PbGeZrTiO6 (Pmm2)

PbGeZrTiO6 was derived from Pb2ZrTiO6 (Amm2; itself made from PbTiO3 by substitution) by relaxing it anew from a structure of space group P4mm, then replacing 50% of the Pb by Sn in an ordered pattern, then replacing Sn by Ge.

How was it computed?
The geometry is from PBEsol (our DFT code, 420 eV cutoff) under symmetry constraints. Single-point runs followed with the hybrid HSE03 (our DFT code). Values from the machine-learned potential MACE-MPA-0 follow a separate relaxation.

Computing times, on virtual CPUs of a shared Intel Xeon (Granite Rapids) server
Method | k-points | One run
PBEsol (our DFT code) | 4×4×6 | 19 s on 1 CPU
r2SCAN (VASP) | 4×4×6 | not given
HSE03 (our DFT code) | 3×3×3 | 83 s on 1 CPU
MACE-MPA-0 | n/a | under 1 s on 1 CPU
One run is the wall time to compute the 10-atom cell from scratch, at fixed geometry with those k-points, plus any analysis of its bands, orbitals and charges, which differs between methods.

A machine-learned potential finds that this structure, once disturbed, distorts and gains at least 37 meV per atom. The HSE03 k-mesh misses a band edge, which was reached by a step of 0.69 eV along the PBEsol bands. Spin-orbit coupling is left out of the properties listed below, though the crystal holds Pb. A review of the runs doubts the band gap from HSE03 (our DFT code), as the step to a band edge, which was taken from another method's bands, may not hold here.

Where are the atoms?
data_PbGeZrTiO6
_symmetry_space_group_name_H-M 'Pmm2'
_symmetry_Int_Tables_number 25
_cell_length_a 5.52
_cell_length_b 5.562
_cell_length_c 4.363
_cell_angle_alpha 90
_cell_angle_beta 90
_cell_angle_gamma 90
loop_
_atom_site_label
_atom_site_fract_x
_atom_site_fract_y
_atom_site_fract_z
O1 0.2484 0.2357 0.6523
O2 0 0 0.1459
O3 0.5 0.5 0.0981
Ti1 0 0 0.5395
Zr1 0.5 0.5 0.5404
Ge1 0.5 0 0.8956
Pb1 0 0.5 0.0102

What is known of its stability?
At 0 K, PBEsol finds it unstable, with imaginary vibration at the zone centre (down to 111i cm⁻¹).

What does the calculation predict?
Property | PBEsol | HSE03 | MACE-MPA-0
Band gap (eV) | 1.65 | 2.71 | n/a
Formation energy (eV/atom) | −2.375 | n/a | −2.458
Volume per atom (Å³) | 13.40 | n/a | 14.75
Harmonic-mean electron mass (m_e) | 0.415 | n/a | n/a

In PBEsol the gap is indirect; the valence edge is mainly O p and Ge s; the conduction edge is mainly Pb p and Ge p.